Relaxed structures: Bi2SiO5

In Bi2SiO5, a fraction x of the Si atoms was replaced by Sn. Every composition used one cell of 16 atoms with 2 of these sites, and the atoms and the lattice relaxed.

Bi2SiO5 (Cmc21), relaxed in r2SCAN (VASP):
{"group": "Cmc2_1", "cell": {"a": 15.238, "b": 5.492, "c": 5.339}, "sites": [["Bi", "8b", 0.1653, 0.2192, 0.998], ["O", "4a", 0, 0.4776, 0.2915], ["O", "8b", 0.091, 0.1742, 0.5774], ["O", "8b", 0.2493, 0.0118, 0.2713], ["Si", "4a", 0, 0.3222, 0.557]]}

Bi4SnSiO10 (Cm), relaxed in PBEsol (VASP):
{"group": "Cm", "cell": {"a": 5.5, "b": 15.883, "c": 5.392, "beta": 90.73}, "sites": [["Bi", "4b", 0.2257, 0.1692, 0.4916], ["Bi", "4b", 0.2863, 0.3308, 0.9882], ["O", "2a", 0.0719, 0.5, 0.8118], ["O", "2a", 0.3777, 0, 0.2588], ["O", "4b", 0.002, 0.2499, 0.7216], ["O", "4b", 0.0219, 0.2501, 0.2162], ["O", "4b", 0.1634, 0.0877, 0.889], ["O", "4b", 0.3316, 0.3915, 0.4063], ["Si", "2a", 0.3034, 0, 0.9564], ["Sn", "2a", 0.1852, 0.5, 0.4633]]}

Bi2SnO5 (Cmc21), relaxed in r2SCAN (VASP):
{"group": "Cmc2_1", "cell": {"a": 16.614, "b": 5.577, "c": 5.484}, "sites": [["Bi", "8b", 0.1727, 0.2143, 0.008], ["O", "4a", 0, 0.3773, 0.1796], ["O", "8b", 0.1024, 0.1521, 0.6184], ["O", "8b", 0.2474, 0.0185, 0.2888], ["Sn", "4a", 0, 0.2949, 0.5319]]}
